Relaxed structures: YAsTe

One point defect at a time was put into YAsTe: As vacancy; Te vacancy. The perfect cell has 48 atoms. Its lattice was held, and the atoms relaxed.

YAsTe (P4/nmm), relaxed in r2SCAN:
{"group": "P4/nmm", "origin": 2, "cell": {"a": 4.065, "c": 9.177}, "sites": [["As", "2a", 0.25, 0.75, 0], ["Te", "2c", 0.25, 0.25, 0.373], ["Y", "2c", 0.25, 0.25, 0.7469]]}

YAsTe (P4/nmm), relaxed in PBEsol:
{"group": "P4/nmm", "origin": 2, "cell": {"a": 4.019, "c": 8.942}, "sites": [["As", "2a", 0.25, 0.75, 0], ["Te", "2c", 0.25, 0.25, 0.3766], ["Y", "2c", 0.25, 0.25, 0.7458]]}

A neutral As vacancy in YAsTe (P4/nmm), 48-atom cell, relaxed in r2SCAN:
{"group": "I-42m", "cell": {"a": 11.496, "c": 18.353}, "sites": [["As", "2b", 0, 0, 0.5], ["As", "4c", 0, 0.5, 0], ["As", "8f", 0, 0.2545, 0], ["As", "8g", 0, 0.248, 0.5], ["As", "8i", 0.2491, 0.2491, 0.5005], ["Te", "8i", 0.1221, 0.1221, 0.1816], ["Te", "8i", 0.1254, 0.1254, 0.687], ["Te", "16j", 0.1242, 0.3739, 0.3131], ["Y", "8i", 0.1243, 0.1243, 0.3728], ["Y", "8i", 0.1297, 0.1297, 0.8762], ["Y", "16j", 0.1246, 0.3749, 0.1259]]}

A neutral As vacancy in YAsTe (P4/nmm), 48-atom cell, relaxed in PBEsol:
{"group": "I-42m", "cell": {"a": 11.367, "c": 17.885}, "sites": [["As", "2b", 0, 0, 0.5], ["As", "4c", 0, 0.5, 0], ["As", "8f", 0, 0.2534, 0], ["As", "8g", 0, 0.2482, 0.5], ["As", "8i", 0.2491, 0.2491, 0.5005], ["Te", "8i", 0.1229, 0.1229, 0.1842], ["Te", "8i", 0.1254, 0.1254, 0.6893], ["Te", "16j", 0.1246, 0.3743, 0.3114], ["Y", "8i", 0.1245, 0.1245, 0.3719], ["Y", "8i", 0.1286, 0.1286, 0.8756], ["Y", "16j", 0.1247, 0.3751, 0.6267]]}

A neutral Te vacancy in YAsTe (P4/nmm), 48-atom cell, relaxed in r2SCAN:
{"group": "I4mm", "cell": {"a": 11.496, "c": 18.353}, "sites": [["As", "8c", 0.1144, 0.1144, 0.3723], ["As", "8c", 0.1329, 0.1329, 0.8737], ["As", "16e", 0.1138, 0.3647, 0.8754], ["Te", "2a", 0, 0, 0.687], ["Te", "4b", 0, 0.5, 0.1868], ["Te", "8c", 0.2463, 0.2463, 0.1882], ["Te", "8d", 0, 0.2408, 0.0658], ["Te", "8d", 0, 0.2506, 0.5612], ["Y", "2a", 0, 0, 0.5028], ["Y", "2a", 0, 0, 0.9909], ["Y", "4b", 0, 0.5, 0.0045], ["Y", "8c", 0.2495, 0.2495, 0.0023], ["Y", "8d", 0, 0.2481, 0.7459], ["Y", "8d", 0, 0.2622, 0.2523]]}

A neutral Te vacancy in YAsTe (P4/nmm), 48-atom cell, relaxed in PBEsol:
{"group": "I4mm", "cell": {"a": 11.367, "c": 17.885}, "sites": [["As", "8c", 0.1181, 0.1181, 0.3729], ["As", "8c", 0.13, 0.13, 0.8735], ["As", "16e", 0.1176, 0.3693, 0.8755], ["Te", "2a", 0, 0, 0.6855], ["Te", "4b", 0, 0.5, 0.1856], ["Te", "8c", 0.2473, 0.2473, 0.1861], ["Te", "8d", 0, 0.2418, 0.0671], ["Te", "8d", 0, 0.2504, 0.5634], ["Y", "2a", 0, 0, 0.5031], ["Y", "2a", 0, 0, 0.9942], ["Y", "4b", 0, 0.5, 0.0047], ["Y", "8c", 0.2497, 0.2497, 0.502], ["Y", "8d", 0, 0.2486, 0.7462], ["Y", "8d", 0, 0.2598, 0.2504]]}
